Relaxed structures: Mn2NF

In Mn2NF, every F atom was replaced by H, Cl or Br. Each began in the structure of Mn2NF, and the atoms and the lattice relaxed within its symmetry.

Mn2NH (R-3m), held on the lattice of Mn2NF, spin-polarized, relaxed in PBE (VASP):
{"group": "R-3m", "cell": {"a": 3.094, "c": 15.422}, "sites": [["H", "3b", 0, 0, 0.5], ["Mn", "6c", 0, 0, 0.2591], ["N", "3a", 0, 0, 0]]}
